Hf3Ti3Al6C10 (P-3m1)

Hf3Ti3Al6C10 was derived from Hf3Zr3Al6C10 (P-3m1; itself made from Hf3Al3C5 by substitution) by replacing Zr by V, then replacing V by Ti.

GPAW relaxed the cell in PBEsol, with GPAW's PBE PAW data sets, plane waves to 550 eV, Gaussian smearing of 0.1 eV. A copy was also relaxed with the machine-learned potential PET-OMat-S.

Computing times, on virtual CPUs of a shared server
Method | k-points | One run
PBEsol (GPAW) | 11×11×1 | 2.2 min on 8 CPUs
r2SCAN (VASP) | 11×11×1 | not given
PET-OMat-S | n/a | under 1 s on 1 CPU
One run is the wall time to compute the 22-atom cell from scratch, at fixed geometry with those k-points, plus any analysis of its bands, orbitals and charges, which differs between methods.

The density of states is a broadened average over interpolated bands, and can be 20% or more from the value at the Fermi level itself. The formation energy's elemental references include diamond-cubic C.

The crystal is trigonal (P-3m1). Its primitive cell in extended XYZ format, in Å:
22
Lattice="-1.6329 2.8283 0 -1.6329 -2.8283 0 0 0 26.6566" pbc="T T T"
C -1.633 0.943 14.682
C 0 0 9.225
C 0 0 22.915
C -1.633 -0.943 11.975
C -1.633 -0.943 1.22
C -1.633 0.943 25.437
C 0 0 3.742
C 0 0 17.431
C -1.633 -0.943 6.442
C -1.633 0.943 20.215
Al -1.633 -0.943 8.455
Al -1.633 0.943 22.266
Al 0 0 6.343
Al -1.633 0.943 18.201
Al -1.633 -0.943 4.391
Al 0 0 20.314
Ti -1.633 0.943 2.302
Ti -1.633 -0.943 24.354
Ti 0 0 0
Hf -1.633 0.943 10.718
Hf -1.633 -0.943 15.939
Hf 0 0 13.328

Property | PBEsol | PET-OMat-S
Formation energy (eV/atom) | −0.545 | −0.563
Volume per atom (Å³) | 11.19 | 11.40
Bulk modulus (GPa) | n/a | 196
Density of states within 0.4 eV of E_F (states/eV per atom) | 0.12 | n/a

It has no band gap in PBEsol.

At 0 K, PET-OMat-S finds no imaginary vibration at the zone centre.